Relaxed structures: NaLi7O4

In NaLi7O4, every Na atom was replaced by K or Ag. Each began in the structure of NaLi7O4, and the atoms and the lattice relaxed within its symmetry.

AgLi7O4 (Cm), held on the lattice of NaLi7O4, relaxed in PBEsol (Quantum ESPRESSO) (doubtful):
{"group": "Cm", "cell": {"a": 11.417, "b": 3.3, "c": 5.789, "beta": 100.16}, "sites": [["Ag", "2a", 0.422, 0, 0.834], ["Li", "2a", 0.0595, 0, 0.6825], ["Li", "2a", 0.0744, 0.5, 0.1966], ["Li", "2a", 0.1853, 0.5, 0.5476], ["Li", "2a", 0.1929, 0, 0.0819], ["Li", "2a", 0.2741, 0.5, 0.9246], ["Li", "2a", 0.3245, 0, 0.4206], ["Li", "2a", 0.4456, 0.5, 0.2964], ["O", "2a", 0.0049, 0.5, 0.4789], ["O", "2a", 0.0314, 0, 0.0406], ["O", "2a", 0.2278, 0, 0.7454], ["O", "2a", 0.2576, 0.5, 0.251]]}
